C22H12Se4 (P-1)

This crystal was modelled from C22H12S4 (P-1) by replacing S by Se. The last r2SCAN+D3(BJ) run on this cell left a force of 0.06 eV/Å, so it isn't at rest in the electronic state that this run found.

We optimised the atoms and lattice with plane-wave r2SCAN+D3(BJ) in our DFT code, keeping the symmetry. For comparison we relaxed it with the hybrid HSE06+D3(BJ) (our DFT code).

Computing times, on virtual CPUs of a shared AMD EPYC server
Method | k-points | One run
r2SCAN+D3(BJ) (our DFT code) | 4×3×1 | 2 min on 2 CPUs
r2SCAN+rVV10+SOC (our DFT code) | 4×3×1 | 57 s on 12 CPUs
DD-RSH-CAM+SOC (our DFT code) | 2×2×1 | 2.7 min on 12 CPUs
HSE06+D3(BJ) (our DFT code) | 3×2×1 | 4 min on 4 CPUs
One run is the wall time to compute the 76-atom cell from scratch, at fixed geometry with those k-points, plus any analysis of its bands, orbitals and charges, which differs between methods. One run of DD-RSH-CAM+SOC (our DFT code) leaves out the run for its permittivity. Semilocal runs correct the energies, forces and stresses of HSE06+D3(BJ) (our DFT code) for a coarse k-mesh, and a single run's time leaves them out.

The formation energy's elemental references include diamond-cubic C. HSE06+D3(BJ) (our DFT code): In tests on layered crystals, this functional made a layer's own lattice about 1% too small, and put the layers about 3% too close. The HSE06+D3(BJ) k-mesh is coarse, which can put its gap about 0.05 eV off.

The crystal is triclinic (P-1). Its primitive cell in extended XYZ format, in Å:
76
Lattice="6.0108 0.0087 -0.0353 0.6401 8.0033 -0.0175 2.2511 0.933 18.0343" pbc="T T T"
H 4.571 7.673 5.074
H 4.331 1.272 12.908
H 3.918 6.942 7.335
H 4.984 2.003 10.647
H 2.253 5.944 8.858
H 6.649 3.001 9.123
H 6.115 5.07 7.922
H 2.787 3.875 10.059
H 5.646 5.191 5.508
H 3.256 3.754 12.473
H 6.321 5.841 3.239
H 2.58 3.104 14.742
H 1.343 1.55 4.441
H 7.559 7.395 13.541
H 6.719 0.855 6.673
H 2.182 8.09 11.308
H 5.113 0.872 8.532
H 3.789 8.073 9.45
H 2.962 2.107 8.326
H 5.94 6.838 9.655
H 2.439 3.346 6.261
H 6.463 5.599 11.721
H 3.061 4.047 3.982
H 5.841 4.898 14
C 3.473 7.816 0.585
C 5.429 1.129 17.396
C 3.369 7.341 3.329
C 5.533 1.604 14.653
C 3.65 7.263 4.674
C 5.252 1.682 13.307
C 2.728 6.66 5.564
C 6.174 2.285 12.417
C 2.978 6.563 6.951
C 5.924 2.382 11.03
C 2.048 6.002 7.796
C 6.854 2.943 10.185
C 6.843 5.513 7.252
C 2.059 3.432 10.729
C 6.576 5.579 5.906
C 2.326 3.366 12.076
C 1.496 6.15 5.05
C 7.406 2.795 12.932
C 1.241 6.231 3.662
C 7.661 2.714 14.319
C 2.16 6.804 2.815
C 6.742 2.14 15.166
C 6.178 3.855 0.59
C 2.724 5.09 17.391
C 6.124 2.788 3.155
C 2.778 6.157 14.826
C 6.421 2.104 4.308
C 2.48 6.841 13.673
C 5.509 2.092 5.387
C 3.393 6.853 12.594
C 5.785 1.396 6.584
C 3.117 7.549 11.397
C 4.882 1.405 7.618
C 4.02 7.54 10.363
C 3.666 2.107 7.503
C 5.236 6.838 10.479
C 3.369 2.798 6.351
C 5.533 6.147 11.63
C 4.274 2.805 5.267
C 4.627 6.14 12.715
C 3.996 3.504 4.069
C 4.906 5.441 13.913
C 4.899 3.491 3.032
C 4.003 5.454 14.949
Se 3.907 0.183 2.128
Se 4.995 8.762 15.853
Se 1.854 6.902 0.956
Se 7.048 2.043 17.025
Se 1.308 2.802 1.726
Se 7.594 6.143 16.255
Se 4.532 4.353 1.391
Se 4.37 4.592 16.59

At 0 K, rVV10 in our DFT code finds no imaginary vibration at the zone centre, though the machine-learned potential PET-OMat-S+D3(BJ) finds almost no stiffness against one strain. In r2SCAN+D3(BJ) it is unstable against its elements.

Property | Method and value
Band gap (eV) | r2SCAN+D3(BJ) gives 1.63, HSE06+D3(BJ) gives 2.20
Formation energy (eV/atom) | r2SCAN+D3(BJ) gives 0.069, HSE06+D3(BJ) gives 0.114
Volume per atom (Å³) | r2SCAN+D3(BJ) gives 11.42, HSE06+D3(BJ) gives 11.31
Bulk modulus (GPa) | r2SCAN+D3(BJ) gives 13

In r2SCAN+D3(BJ) the gap is indirect; the valence edge is mainly Se p and C p; the conduction edge is mainly C p and Se p. The hybrid DD-RSH-CAM+SOC in our DFT code disagrees on the band gap, giving 2.90 eV. VdW-DF2 in the program VASP disagrees on the volume per atom, giving 12.36 Å³.